Relaxed structures from a DFT study of Br on N's site in Ta3N5 (Cmcm)

They can include metastable forms and reference structures, such as a clean host or a free molecule. Learned potentials proposed many of the starting structures, and made any amorphous part.

A periodic cell (BrN49Ta30, charge +2), relaxed in r2SCAN:
80
Lattice="0 -10.2616 0 0 0 10.2984 -9.6807 -5.1308 0" pbc="T T T"
Ta -9.677 -6.466 0.507
Ta -7.702 -11.631 0.587
Ta -3.878 -11.578 0.572
Ta -1.971 -6.497 0.584
Ta -5.801 -6.446 0.573
N -5.798 -12.235 0.711
N -3.882 -7.103 0.713
N -0.001 -7.084 0.753
N -7.772 -7.094 0.917
N -1.911 -1.968 0.915
N -7.362 -9.803 1.159
N -3.837 -9.752 1.214
N -0.004 -9.779 1.225
N -2.315 -4.676 1.164
N -5.838 -4.622 1.214
Ta -5.916 -13.391 2.573
N -7.768 -12.637 2.571
Br -9.678 -8.999 2.571
Ta -7.297 -8.344 2.569
Ta -3.771 -8.255 2.573
Ta -0.006 -8.228 2.572
N -5.618 -7.464 2.573
N -1.917 -7.51 2.573
Ta -2.386 -3.212 2.564
N -4.068 -2.339 2.572
N -9.673 -14.909 3.921
N -3.854 -9.753 3.933
N -5.813 -4.624 3.932
N -7.362 -9.803 3.988
N -2.296 -4.671 3.983
N -7.772 -7.1 4.229
N -1.912 -1.965 4.229
N -5.8 -12.24 4.435
N -3.881 -7.104 4.432
N -0.002 -7.084 4.39
Ta -7.708 -11.628 4.563
Ta -3.879 -11.58 4.572
Ta -1.971 -6.494 4.565
Ta -5.804 -6.449 4.574
Ta -0.002 -1.334 4.641
Ta -9.679 -13.966 5.746
Ta -7.721 -8.896 5.766
Ta -3.876 -8.839 5.782
Ta -1.959 -3.764 5.765
Ta -5.8 -3.709 5.784
N -7.743 -13.39 5.912
N -9.679 -8.284 5.887
N -1.929 -8.263 5.918
N -5.811 -8.247 5.932
N -3.862 -3.116 5.928
N -7.836 -10.721 6.388
N -3.846 -10.707 6.377
N -5.845 -5.578 6.38
N -1.862 -5.589 6.391
N -0.002 -0.478 6.378
N -9.675 -12.992 7.723
N -5.806 -12.92 7.723
Ta -7.753 -12.257 7.723
Ta -3.847 -12.251 7.723
N -7.746 -7.838 7.723
N -3.865 -7.785 7.723
Ta -9.668 -7.181 7.722
Ta -5.808 -7.123 7.723
Ta -1.905 -7.128 7.723
N -1.927 -2.701 7.725
N -7.829 -10.721 9.053
N -3.869 -10.706 9.063
N -9.671 -5.608 9.068
N -5.812 -5.575 9.063
N -1.849 -5.588 9.056
N -7.744 -13.391 9.534
N -1.932 -8.265 9.529
N -5.814 -8.244 9.518
N -3.862 -3.112 9.52
N -9.678 -8.286 9.561
Ta -7.723 -8.897 9.672
Ta -3.88 -8.837 9.66
Ta -0.002 -8.83 9.701
Ta -1.958 -3.76 9.675
Ta -5.802 -3.706 9.655

A periodic cell (BrN49Ta30, charge +2), relaxed in r2SCAN:
80
Lattice="0 -10.2616 0 0 0 10.2984 -9.6807 -5.1308 0" pbc="T T T"
Ta -9.635 -6.859 0.459
Ta -7.751 -11.666 0.627
Ta -3.906 -11.658 0.605
Ta -5.777 -6.507 0.616
Ta -1.925 -6.531 0.63
N -5.83 -12.259 0.75
N -1.991 -2.103 0.699
N -9.675 -12.4 0.754
N -7.717 -7.112 0.752
N -3.859 -7.122 0.751
N -7.76 -9.804 1.211
N -3.963 -9.791 1.212
N -5.806 -4.658 1.23
N -1.907 -4.692 1.224
Br -1.026 -9.938 1.497
N -9.674 -7.594 2.541
N -7.724 -12.655 2.607
Ta -7.734 -8.266 2.588
Ta -3.897 -8.221 2.582
N -5.806 -7.555 2.575
N -1.958 -7.425 2.631
Ta -5.79 -3.113 2.586
Ta -1.953 -3.136 2.552
N -3.877 -2.433 2.567
Ta -9.631 -13.184 2.793
N -7.704 -9.768 3.933
N -3.832 -9.755 3.912
N -5.808 -4.63 3.929
N -1.957 -4.617 3.933
N -9.495 -14.83 3.955
N -1.911 -1.926 4.339
N -5.78 -12.212 4.392
N -7.752 -7.099 4.368
N -3.905 -7.084 4.404
N -9.676 -12.131 4.457
Ta -3.837 -11.604 4.519
Ta -9.66 -6.479 4.506
Ta -5.821 -6.479 4.534
Ta -1.999 -6.457 4.533
Ta -7.666 -11.589 4.583
Ta -9.677 -13.992 5.799
Ta -7.738 -8.865 5.778
Ta -3.878 -8.876 5.761
Ta -5.793 -3.747 5.768
Ta -1.938 -3.74 5.768
N -7.732 -13.394 5.921
N -5.818 -8.278 5.902
N -1.931 -8.265 5.896
N -9.677 -8.236 5.885
N -3.857 -3.135 5.898
N -7.719 -10.714 6.402
N -3.863 -10.726 6.361
N -5.833 -5.597 6.373
N -1.981 -5.57 6.391
N -0.048 -0.456 6.371
N -5.793 -12.943 7.715
Ta -7.672 -12.277 7.715
Ta -3.845 -12.26 7.703
N -7.757 -7.828 7.726
N -3.898 -7.811 7.695
N -0.001 -7.843 7.729
Ta -9.669 -7.109 7.667
Ta -5.816 -7.129 7.709
Ta -2.004 -7.127 7.707
N -1.917 -2.677 7.737
N -7.723 -10.78 9.079
N -3.854 -10.763 9.068
N -5.806 -5.628 9.075
N -1.964 -5.648 9.079
N -9.591 -5.629 9.167
N -7.751 -13.453 9.519
Ta -0.021 -8.815 9.484
N -9.675 -8.363 9.513
N -5.804 -8.304 9.52
N -1.972 -8.29 9.465
N -3.904 -3.197 9.498
Ta -7.678 -8.952 9.653
Ta -3.886 -8.917 9.675
Ta -5.824 -3.788 9.684
Ta -2.018 -3.802 9.658

A periodic cell (BrN49Ta30, charge +2), relaxed in r2SCAN:
80
Lattice="0 -10.2616 0 0 0 10.2984 -9.6807 -5.1308 0" pbc="T T T"
Ta -7.433 -11.572 0.599
Ta -3.792 -11.607 0.594
Ta -5.883 -6.481 0.586
Ta -2.244 -6.439 0.599
N -3.995 -7.124 0.739
Ta -9.678 -6.516 0.661
N -5.681 -12.249 0.751
N -7.765 -7.103 0.754
N -1.918 -1.984 0.761
N -9.67 -14.82 1.132
N -3.857 -9.772 1.19
N -7.276 -9.707 1.171
N -5.816 -4.641 1.187
N -2.43 -4.582 1.167
Br -9.68 -10.934 1.573
N -7.735 -12.808 2.467
N -1.945 -7.677 2.469
Ta -7.678 -8.266 2.559
Ta -3.88 -8.309 2.579
N -5.803 -7.529 2.583
Ta -5.807 -3.181 2.585
Ta -2.002 -3.135 2.574
N 0 -2.464 2.556
N -3.878 -2.393 2.589
Ta -0.006 -8.401 2.678
N -7.764 -9.82 3.895
N -3.873 -9.807 3.921
N -0.006 -9.845 3.937
N -5.795 -4.678 3.92
N -1.906 -4.691 3.894
N -5.833 -12.266 4.378
N 0 -7.169 4.405
N -7.732 -7.142 4.389
N -3.848 -7.131 4.376
N -1.948 -2.015 4.389
Ta -7.749 -11.669 4.542
Ta -3.892 -11.665 4.516
Ta -9.675 -6.598 4.535
Ta -5.785 -6.534 4.519
Ta -1.931 -6.538 4.543
Ta -7.725 -8.916 5.733
Ta -1.954 -3.783 5.742
Ta -3.853 -8.924 5.759
Ta -0.001 -8.939 5.8
Ta -5.824 -3.789 5.763
N -7.753 -13.453 5.922
N -9.677 -8.332 5.892
N -5.789 -8.312 5.909
N -1.924 -8.321 5.926
N -3.886 -3.181 5.904
N -7.733 -10.769 6.353
N -3.895 -10.762 6.363
N -9.678 -5.671 6.366
N -5.793 -5.633 6.363
N -1.949 -5.638 6.353
N -9.676 -12.994 7.709
N -5.84 -12.964 7.721
Ta -7.744 -12.266 7.721
Ta -3.872 -12.295 7.693
N -7.735 -7.865 7.708
N -3.834 -7.831 7.731
Ta -9.675 -7.214 7.7
Ta -5.793 -7.165 7.691
Ta -1.917 -7.133 7.724
N -1.941 -2.736 7.702
N -3.798 -10.736 9.042
N -5.89 -5.604 9.04
N -0.018 -0.537 9.036
N -7.741 -10.727 9.069
N -1.931 -5.597 9.07
Ta -0.004 -8.996 9.54
N -5.777 -8.273 9.494
N -3.905 -3.139 9.483
N -7.804 -13.335 9.634
Ta -7.707 -8.865 9.646
Ta -3.863 -8.896 9.631
N -1.869 -8.21 9.639
Ta -5.826 -3.767 9.639
N -0.001 -3.147 9.58
Ta -1.99 -3.735 9.66

A periodic cell (BrN49Ta30), relaxed in r2SCAN:
80
Lattice="0 -10.2616 0 0 0 10.2984 -9.6807 -5.1308 0" pbc="T T T"
Ta -7.642 -11.653 0.614
Ta -3.849 -11.621 0.585
Ta -2.01 -6.557 0.6
Ta -9.679 -6.523 0.618
Ta -5.822 -6.493 0.589
N -7.742 -7.105 0.732
N -3.899 -7.108 0.738
N -1.938 -1.988 0.736
N -5.773 -12.229 0.755
N -2.406 -4.603 1.142
N -9.66 -14.935 1.216
N -3.857 -9.786 1.201
N -7.297 -9.726 1.151
N -5.812 -4.649 1.197
Br -0.005 -5.563 1.811
N -7.748 -12.8 2.509
Ta -7.678 -8.268 2.52
N -1.933 -7.685 2.507
Ta -2.007 -3.156 2.522
Ta -3.867 -8.278 2.558
Ta -0.005 -8.338 2.575
N -9.679 -7.577 2.56
N -5.796 -7.525 2.562
Ta -5.82 -3.149 2.562
N -3.884 -2.397 2.573
N -7.728 -9.813 3.908
N -3.875 -9.799 3.912
N -0.006 -9.821 3.918
N -5.804 -4.668 3.912
N -1.955 -4.686 3.909
N -5.828 -12.257 4.37
N -0.001 -7.155 4.413
N -7.73 -7.139 4.377
N -3.854 -7.123 4.367
N -1.95 -2.014 4.378
Ta -3.88 -11.654 4.506
Ta -9.679 -6.57 4.486
Ta -5.795 -6.522 4.514
Ta -7.754 -11.66 4.551
Ta -1.927 -6.53 4.558
Ta -7.734 -8.902 5.737
Ta -1.946 -3.767 5.74
Ta -0.001 -8.953 5.766
Ta -3.858 -8.915 5.75
Ta -5.822 -3.779 5.752
N -7.753 -13.454 5.917
N -9.678 -8.328 5.895
N -5.79 -8.305 5.902
N -1.925 -8.325 5.919
N -3.886 -3.174 5.901
N -7.735 -10.764 6.366
N -3.887 -10.755 6.356
N -9.674 -5.67 6.355
N -5.793 -5.625 6.356
N -1.95 -5.634 6.367
N -9.677 -13.021 7.728
N -5.836 -12.953 7.712
Ta -7.757 -12.28 7.723
Ta -3.87 -12.289 7.695
N -7.734 -7.852 7.707
N -3.842 -7.817 7.715
Ta -9.677 -7.19 7.723
Ta -5.787 -7.16 7.696
Ta -1.903 -7.148 7.724
N -1.943 -2.713 7.698
N -3.862 -10.738 9.045
N -5.831 -5.605 9.043
N -7.86 -10.765 9.085
N -1.798 -5.639 9.084
N -0.022 -0.519 9.063
N -5.779 -8.27 9.491
N -3.905 -3.146 9.48
N -7.769 -13.396 9.588
Ta 0 -8.928 9.64
N -1.912 -8.267 9.586
N 0 -3.214 9.554
Ta -7.717 -8.899 9.659
Ta -3.877 -8.887 9.654
Ta -5.817 -3.762 9.652
Ta -1.986 -3.779 9.681

A periodic cell (BrN49Ta30, charge +1, atomic moments summing to 0.6 μB), relaxed in r2SCAN:
80
Lattice="0 -10.2616 0 0 0 10.2984 -9.6807 -5.1308 0" pbc="T T T"
Ta -7.554 -11.615 0.615
Ta -3.827 -11.615 0.586
Ta -9.68 -6.526 0.644
Ta -5.847 -6.487 0.587
Ta -2.109 -6.508 0.609
N -7.751 -7.104 0.744
N -3.937 -7.107 0.738
N -1.931 -1.986 0.748
N -5.738 -12.23 0.755
N -2.427 -4.595 1.147
N -9.667 -14.88 1.168
N -3.857 -9.779 1.194
N -7.273 -9.716 1.155
N -5.811 -4.645 1.191
Br -0.001 -5.623 1.747
N -7.75 -12.814 2.478
Ta -7.675 -8.269 2.536
N -1.931 -7.69 2.477
Ta -2.01 -3.152 2.542
Ta -0.005 -8.381 2.638
Ta -3.872 -8.295 2.567
N -9.68 -7.575 2.558
N -5.796 -7.529 2.569
Ta -5.817 -3.167 2.572
N -3.883 -2.398 2.579
N -7.741 -9.816 3.903
N -3.872 -9.802 3.915
N -0.007 -9.833 3.93
N -5.801 -4.673 3.915
N -1.935 -4.689 3.902
N -5.834 -12.26 4.369
N -0.001 -7.163 4.411
N -7.728 -7.141 4.38
N -3.847 -7.127 4.366
N -1.951 -2.015 4.381
Ta -3.887 -11.66 4.509
Ta -9.679 -6.59 4.51
Ta -5.789 -6.529 4.516
Ta -7.752 -11.661 4.554
Ta -1.928 -6.53 4.558
Ta -7.727 -8.905 5.735
Ta -1.953 -3.771 5.74
Ta -3.854 -8.919 5.754
Ta -0.001 -8.947 5.789
Ta -5.825 -3.784 5.757
N -7.754 -13.454 5.922
N -9.677 -8.326 5.889
N -5.787 -8.307 5.902
N -1.923 -8.324 5.923
N -3.888 -3.176 5.9
N -7.732 -10.765 6.362
N -3.892 -10.758 6.356
N -9.677 -5.671 6.36
N -5.793 -5.629 6.357
N -1.952 -5.634 6.362
N -9.676 -13.011 7.718
N -5.837 -12.955 7.716
Ta -7.75 -12.273 7.726
Ta -3.872 -12.291 7.693
N -7.734 -7.862 7.705
N -3.84 -7.821 7.72
Ta -9.676 -7.204 7.711
Ta -5.789 -7.162 7.694
Ta -1.91 -7.141 7.728
N -1.942 -2.726 7.697
N -3.837 -10.737 9.041
N -5.857 -5.605 9.04
N -0.016 -0.526 9.046
N -7.828 -10.748 9.081
N -1.835 -5.622 9.079
N -5.779 -8.268 9.492
N -3.905 -3.142 9.48
N -7.781 -13.376 9.604
Ta -0.001 -8.967 9.587
Ta -3.87 -8.892 9.642
N -1.897 -8.249 9.603
Ta -5.821 -3.767 9.644
N -0.001 -3.172 9.568
Ta -7.712 -8.885 9.653
Ta -1.989 -3.764 9.671

A periodic cell (BrN99Ta60, charge +2), relaxed in r2SCAN:
160
Lattice="5.8084 -5.1308 10.2984 5.8084 -5.1308 -10.2984 13.553 5.1308 0" pbc="T T T"
Ta 15.45 -1.401 -9.69
N 13.538 -1.994 -9.548
Br 18.319 0.314 -8.795
Ta 9.707 -3.116 -7.71
Ta 13.555 -3.131 -7.724
N 11.622 -2.439 -7.727
N 15.486 -2.442 -7.73
N 13.552 -4.661 -6.378
N 9.691 -4.648 -6.372
N 15.534 0.489 -6.377
N 5.997 -4.575 -6.331
N 17.45 -1.953 -5.959
N 9.713 -1.973 -5.893
N 13.569 -1.981 -5.917
N 21.3 -1.976 -5.933
Ta 9.684 -6.498 -5.778
Ta 11.651 -1.373 -5.758
Ta 15.51 -1.372 -5.784
Ta 19.383 -1.355 -5.774
Ta 7.824 -1.333 -5.701
Ta 17.438 -3.773 -4.555
Ta 5.83 -3.755 -4.455
Ta 9.696 -3.765 -4.521
Ta 13.568 -3.77 -4.538
Ta 15.506 1.351 -4.521
N 3.882 -3.158 -4.385
N 11.633 -3.178 -4.395
N 15.507 -3.165 -4.418
N 7.767 -3.146 -4.367
N 19.364 -3.135 -4.429
N 13.556 1.963 -4.38
N 9.665 -5.619 -3.931
N 13.573 -5.622 -3.924
N 7.795 -0.463 -3.886
N 11.644 -0.5 -3.917
N 15.489 -0.501 -3.931
N 19.315 -0.486 -3.934
N 11.605 -7.863 -2.567
Ta 9.617 -7.145 -2.589
Ta 13.596 -7.142 -2.589
N 5.823 -2.696 -2.565
N 9.7 -2.725 -2.567
N 13.57 -2.741 -2.578
N 17.43 -2.736 -2.588
N 21.271 -2.7 -2.606
Ta 11.634 -2.055 -2.573
Ta 15.501 -2.057 -2.594
Ta 3.877 -2.01 -2.576
Ta 7.774 -2.028 -2.553
Ta 19.344 -2.026 -2.581
N 11.624 2.429 -2.56
N 15.493 2.426 -2.568
Ta 13.562 3.132 -2.636
N 9.681 -5.635 -1.221
N 13.555 -5.648 -1.213
N 17.424 -5.625 -1.223
N 21.31 -5.633 -1.226
N 3.906 -0.497 -1.211
N 7.734 -0.505 -1.212
N 11.59 -0.543 -1.229
N 15.536 -0.529 -1.246
N 19.377 -0.497 -1.232
Ta 11.601 -8.825 -0.816
N 9.635 -8.283 -0.815
N 13.55 -8.337 -0.769
N 3.901 -3.183 -0.771
N 7.762 -3.182 -0.76
N 11.632 -3.21 -0.766
N 15.496 -3.18 -0.761
N 19.354 -3.161 -0.773
N 9.641 1.927 -0.801
N 13.559 1.873 -0.785
Ta 15.577 1.294 -0.658
Ta 5.84 -3.782 -0.614
Ta 9.7 -3.793 -0.612
Ta 13.559 -3.79 -0.61
Ta 17.423 -3.777 -0.615
Ta 21.269 -3.782 -0.617
Ta 7.713 1.343 -0.62
Ta 11.532 1.314 -0.641
Ta 13.598 3.381 0.458
Ta 9.688 -6.529 0.634
Ta 13.542 -6.534 0.619
Ta 17.413 -6.511 0.617
Ta 3.905 -1.376 0.626
Ta 7.761 -1.385 0.63
Ta 11.621 -1.41 0.616
Ta 15.497 -1.405 0.625
Ta 19.366 -1.385 0.61
N 11.558 3.002 0.695
N 15.524 3.149 0.748
N 11.621 -7.28 0.761
N 15.474 -7.119 0.762
N 5.824 -1.991 0.761
N 9.686 -2.002 0.762
N 13.563 -2.006 0.757
N 17.436 -1.992 0.764
N 21.307 -1.986 0.762
N 5.817 -4.665 1.224
N 9.728 -4.678 1.235
N 13.518 -4.688 1.237
N 17.419 -4.664 1.23
N 21.194 -4.663 1.217
N 11.594 0.422 1.222
N 3.877 0.474 1.236
N 7.744 0.468 1.226
N 15.523 0.461 1.196
Ta 11.604 1.974 2.549
N 13.561 2.639 2.532
N 13.58 -7.535 2.618
N 9.657 -7.434 2.633
Ta 5.813 -3.126 2.563
Ta 9.683 -3.129 2.575
Ta 13.551 -3.135 2.577
Ta 17.419 -3.132 2.576
Ta 21.279 -3.097 2.588
N 11.622 -2.461 2.581
N 3.883 -2.44 2.575
N 7.747 -2.443 2.579
N 15.494 -2.444 2.573
N 19.362 -2.427 2.584
Ta 15.505 1.983 2.585
Ta 11.675 -8.063 2.811
N 5.801 -4.665 3.921
N 17.439 -4.656 3.931
N 9.639 -4.64 3.938
N 13.592 -4.647 3.94
N 11.61 0.465 3.914
N 15.502 0.466 3.912
N 5.808 -1.984 4.385
N 9.68 -1.974 4.386
N 13.556 -1.983 4.387
N 17.42 -1.988 4.391
N 21.268 -1.978 4.418
N 11.625 -7.003 4.47
Ta 9.618 -6.476 4.548
Ta 7.748 -1.377 4.524
Ta 11.616 -1.384 4.527
Ta 15.486 -1.385 4.53
Ta 19.338 -1.387 4.526
Ta 5.799 -3.758 5.719
Ta 9.673 -3.755 5.775
Ta 17.426 -3.783 5.777
Ta 13.556 -3.745 5.786
Ta 15.485 1.363 5.754
N 3.869 -3.166 5.905
N 7.728 -3.164 5.914
N 11.612 -3.167 5.91
N 15.499 -3.161 5.913
N 9.637 -5.596 6.403
N 11.639 -0.483 6.368
N 15.478 -0.482 6.367
N 19.336 -0.477 6.388
N 9.679 -2.689 7.724
N 13.547 -2.695 7.717
Ta 11.627 -2.011 7.718
Ta 15.49 -2.017 7.711
N 19.442 -0.513 9.175
N 11.604 -3.168 9.527
Ta 9.683 -3.779 9.689

A periodic cell (BrN49Ta30, charge +2), relaxed in HSE06:
80
Lattice="0 -10.2616 0 0 0 10.2984 -9.6807 -5.1308 0" pbc="T T T"
Ta -9.63 -6.864 0.463
Ta -7.752 -11.669 0.622
Ta -3.906 -11.663 0.606
Ta -5.777 -6.511 0.614
Ta -1.927 -6.531 0.631
N -1.991 -2.108 0.704
N -9.675 -12.41 0.756
N -5.83 -12.266 0.753
N -7.714 -7.13 0.75
N -3.859 -7.13 0.756
N -7.756 -9.808 1.203
N -3.967 -9.794 1.204
N -5.809 -4.661 1.221
N -1.912 -4.694 1.221
Br -1.042 -9.92 1.485
N -9.676 -7.6 2.542
N -7.728 -12.658 2.606
Ta -7.742 -8.272 2.587
Ta -3.902 -8.227 2.581
N -5.81 -7.562 2.574
N -1.962 -7.429 2.631
Ta -5.793 -3.119 2.585
Ta -1.952 -3.14 2.551
N -3.88 -2.439 2.568
Ta -9.634 -13.185 2.797
N -7.705 -9.77 3.94
N -3.836 -9.756 3.919
N -5.808 -4.632 3.936
N -1.964 -4.62 3.94
N -9.511 -14.829 3.961
N -1.916 -1.934 4.337
N -5.782 -12.221 4.387
N -7.757 -7.106 4.365
N -3.91 -7.092 4.399
N -9.678 -12.14 4.451
Ta -3.839 -11.605 4.522
Ta -9.666 -6.483 4.51
Ta -5.826 -6.483 4.536
Ta -2.004 -6.463 4.532
Ta -7.665 -11.592 4.585
Ta -9.676 -13.991 5.795
Ta -7.736 -8.861 5.774
Ta -3.877 -8.872 5.76
Ta -5.794 -3.743 5.764
Ta -1.937 -3.738 5.764
N -7.732 -13.386 5.923
N -5.817 -8.269 5.907
N -1.93 -8.254 5.902
N -9.675 -8.227 5.89
N -3.856 -3.128 5.903
N -7.714 -10.711 6.392
N -3.863 -10.725 6.355
N -5.831 -5.595 6.364
N -1.979 -5.568 6.381
N -0.047 -0.454 6.365
N -9.679 -12.973 7.732
N -5.789 -12.938 7.714
Ta -7.665 -12.274 7.71
Ta -3.84 -12.255 7.705
N -7.754 -7.826 7.726
N -3.894 -7.806 7.695
Ta -9.665 -7.101 7.663
Ta -5.812 -7.124 7.709
Ta -2.001 -7.121 7.709
N -1.912 -2.676 7.739
N -7.718 -10.781 9.081
N -3.849 -10.761 9.077
N -5.802 -5.626 9.083
N -1.96 -5.646 9.088
N -9.592 -5.627 9.181
N -7.747 -13.443 9.512
Ta -0.018 -8.808 9.48
N -9.671 -8.352 9.51
N -5.8 -8.299 9.516
N -1.968 -8.281 9.465
N -3.901 -3.188 9.496
Ta -7.67 -8.957 9.654
Ta -3.882 -8.913 9.68
Ta -5.821 -3.784 9.685
Ta -2.018 -3.797 9.667

A periodic cell (BrN49Ta30, charge +1, net moment 1 μB), relaxed in HSE06:
80
Lattice="0 -10.2616 0 0 0 10.2984 -9.6807 -5.1308 0" pbc="T T T"
Ta -9.646 -6.861 0.444
Ta -7.743 -11.66 0.621
Ta -3.902 -11.658 0.608
Ta -5.793 -6.527 0.614
Ta -1.928 -6.539 0.628
N -2 -2.117 0.711
N -9.671 -12.422 0.757
N -5.829 -12.265 0.753
N -7.713 -7.135 0.764
N -3.854 -7.132 0.763
N -7.775 -9.808 1.214
N -3.982 -9.791 1.204
N -5.806 -4.664 1.22
N -1.905 -4.697 1.228
Br -1.044 -9.951 1.506
N -9.676 -7.601 2.549
N -7.722 -12.655 2.611
Ta -7.743 -8.271 2.579
Ta -3.9 -8.225 2.58
N -5.803 -7.562 2.582
N -1.954 -7.427 2.635
Ta -5.789 -3.12 2.58
Ta -1.952 -3.139 2.557
N -3.88 -2.441 2.577
Ta -9.627 -13.182 2.792
N -7.706 -9.769 3.939
N -3.832 -9.756 3.92
N -5.813 -4.632 3.935
N -1.974 -4.619 3.944
N -9.5 -14.828 3.962
N -1.915 -1.933 4.348
N -5.782 -12.22 4.39
N -9.672 -12.136 4.447
N -7.75 -7.104 4.372
N -3.902 -7.09 4.399
Ta -3.838 -11.605 4.525
Ta -9.661 -6.482 4.507
Ta -5.82 -6.484 4.536
Ta -1.998 -6.464 4.532
Ta -7.662 -11.588 4.587
Ta -9.677 -13.992 5.794
Ta -7.731 -8.853 5.769
Ta -3.872 -8.872 5.763
Ta -5.799 -3.744 5.764
Ta -1.943 -3.738 5.769
N -7.732 -13.381 5.927
N -5.81 -8.27 5.897
N -1.923 -8.252 5.894
N -9.678 -8.233 5.881
N -3.863 -3.13 5.903
N -7.707 -10.708 6.393
N -3.861 -10.722 6.355
N -5.825 -5.594 6.364
N -1.966 -5.568 6.383
N -0.046 -0.454 6.363
N -9.678 -12.975 7.737
N -5.797 -12.935 7.71
Ta -7.668 -12.264 7.721
Ta -3.843 -12.258 7.712
N -7.753 -7.819 7.704
N -3.889 -7.806 7.686
Ta -9.669 -7.12 7.658
Ta -5.815 -7.128 7.714
Ta -2.003 -7.118 7.717
N -1.924 -2.675 7.723
N -7.712 -10.771 9.088
N -3.845 -10.76 9.076
N -5.805 -5.63 9.079
N -1.963 -5.645 9.091
N -9.599 -5.631 9.165
N -7.744 -13.448 9.512
Ta -0.018 -8.809 9.481
N -5.796 -8.291 9.507
N -1.964 -8.283 9.47
N -3.906 -3.19 9.481
N -0.005 -3.233 9.469
Ta -7.696 -8.925 9.659
Ta -3.896 -8.908 9.676
Ta -5.817 -3.789 9.688
Ta -2.005 -3.787 9.686

A periodic cell (BrN49Ta30, charge +2), relaxed in DD-RSH-CAM:
80
Lattice="0 -10.2616 0 0 0 10.2984 -9.6807 -5.1308 0" pbc="T T T"
Ta -9.628 -6.868 0.463
Ta -7.751 -11.67 0.623
Ta -3.907 -11.664 0.607
Ta -5.776 -6.512 0.615
Ta -1.927 -6.532 0.633
N -1.991 -2.11 0.705
N -9.675 -12.412 0.757
N -5.83 -12.268 0.754
N -7.713 -7.131 0.751
N -3.859 -7.132 0.757
N -7.755 -9.809 1.203
N -3.967 -9.796 1.204
N -5.808 -4.662 1.221
N -1.912 -4.696 1.221
Br -1.051 -9.922 1.486
N -9.676 -7.602 2.542
N -7.727 -12.66 2.606
Ta -7.742 -8.275 2.587
Ta -3.903 -8.23 2.582
N -5.81 -7.563 2.574
N -1.963 -7.43 2.632
Ta -5.793 -3.121 2.585
Ta -1.953 -3.143 2.551
N -3.88 -2.442 2.568
Ta -9.633 -13.183 2.799
N -7.704 -9.771 3.941
N -3.837 -9.756 3.92
N -5.808 -4.633 3.936
N -1.964 -4.621 3.941
N -9.513 -14.828 3.962
N -1.916 -1.935 4.336
N -5.782 -12.222 4.386
N -7.757 -7.107 4.363
N -3.911 -7.093 4.398
N -9.678 -12.139 4.452
Ta -3.838 -11.605 4.521
Ta -9.666 -6.483 4.508
Ta -5.826 -6.483 4.535
Ta -2.005 -6.463 4.531
Ta -7.664 -11.591 4.584
Ta -9.677 -13.991 5.797
Ta -7.736 -8.86 5.774
Ta -3.877 -8.872 5.761
Ta -5.794 -3.742 5.765
Ta -1.937 -3.738 5.765
N -7.732 -13.385 5.924
N -5.817 -8.268 5.908
N -1.93 -8.252 5.904
N -9.675 -8.226 5.89
N -3.855 -3.127 5.904
N -7.714 -10.71 6.391
N -3.863 -10.724 6.354
N -5.831 -5.593 6.364
N -1.98 -5.567 6.381
N -0.048 -0.453 6.364
N -9.679 -12.972 7.732
N -5.788 -12.936 7.714
Ta -7.664 -12.272 7.71
Ta -3.839 -12.252 7.705
N -7.753 -7.824 7.726
N -3.894 -7.804 7.695
Ta -9.664 -7.098 7.662
Ta -5.811 -7.121 7.709
Ta -2.002 -7.119 7.711
N -1.912 -2.674 7.739
N -7.717 -10.781 9.081
N -3.849 -10.76 9.078
N -5.802 -5.626 9.083
N -1.962 -5.645 9.089
N -9.592 -5.627 9.183
N -7.746 -13.442 9.51
Ta -0.018 -8.807 9.477
N -9.67 -8.351 9.508
N -5.799 -8.298 9.514
N -1.968 -8.281 9.464
N -3.901 -3.188 9.495
Ta -7.669 -8.957 9.652
Ta -3.882 -8.913 9.679
Ta -5.821 -3.784 9.683
Ta -2.019 -3.797 9.666

A periodic cell (BrN49Ta30, charge +1, net moment 1 μB), relaxed in DD-RSH-CAM:
80
Lattice="0 -10.2616 0 0 0 10.2984 -9.6807 -5.1308 0" pbc="T T T"
Ta -9.643 -6.864 0.447
Ta -7.738 -11.661 0.622
Ta -3.9 -11.66 0.61
Ta -5.79 -6.53 0.613
Ta -1.93 -6.541 0.631
N -1.996 -2.115 0.71
N -9.668 -12.418 0.758
N -5.826 -12.267 0.752
N -7.716 -7.133 0.759
N -3.855 -7.132 0.764
N -7.769 -9.807 1.209
N -3.977 -9.792 1.204
N -5.805 -4.666 1.219
N -1.905 -4.699 1.228
Br -1.041 -9.951 1.514
N -9.677 -7.601 2.545
N -7.724 -12.656 2.608
Ta -7.742 -8.27 2.577
Ta -3.902 -8.227 2.582
N -5.805 -7.562 2.579
N -1.955 -7.43 2.635
Ta -5.791 -3.122 2.58
Ta -1.953 -3.139 2.557
N -3.881 -2.442 2.575
Ta -9.629 -13.19 2.788
N -7.71 -9.769 3.937
N -3.836 -9.757 3.922
N -5.814 -4.633 3.935
N -1.972 -4.619 3.943
N -9.503 -14.83 3.959
N -1.917 -1.935 4.347
N -5.783 -12.223 4.388
N -9.673 -12.137 4.441
N -7.752 -7.104 4.367
N -3.904 -7.091 4.397
Ta -3.838 -11.606 4.523
Ta -9.663 -6.482 4.505
Ta -5.822 -6.486 4.533
Ta -2 -6.464 4.532
Ta -7.662 -11.588 4.584
Ta -9.68 -13.99 5.796
Ta -7.732 -8.851 5.767
Ta -3.875 -8.87 5.769
Ta -5.798 -3.745 5.766
Ta -1.942 -3.738 5.771
N -7.731 -13.38 5.926
N -5.813 -8.268 5.899
N -1.924 -8.251 5.894
N -9.679 -8.232 5.886
N -3.862 -3.128 5.907
N -7.709 -10.706 6.39
N -3.858 -10.721 6.356
N -5.826 -5.596 6.364
N -1.969 -5.569 6.384
N -0.047 -0.453 6.364
N -9.677 -12.973 7.736
N -5.797 -12.935 7.71
Ta -7.668 -12.26 7.718
Ta -3.844 -12.255 7.713
N -7.754 -7.819 7.707
N -3.89 -7.806 7.691
Ta -9.667 -7.118 7.663
Ta -5.813 -7.128 7.714
Ta -2.002 -7.117 7.717
N -1.924 -2.673 7.726
N -7.715 -10.77 9.086
N -3.843 -10.757 9.079
N -5.805 -5.628 9.08
N -1.961 -5.642 9.094
N -9.596 -5.627 9.168
N -7.743 -13.446 9.51
Ta -0.016 -8.808 9.484
N -5.796 -8.292 9.511
N -1.961 -8.282 9.47
N -3.905 -3.19 9.481
N -0.003 -3.233 9.476
Ta -7.69 -8.929 9.65
Ta -3.893 -8.906 9.674
Ta -5.817 -3.788 9.684
Ta -2.006 -3.787 9.682
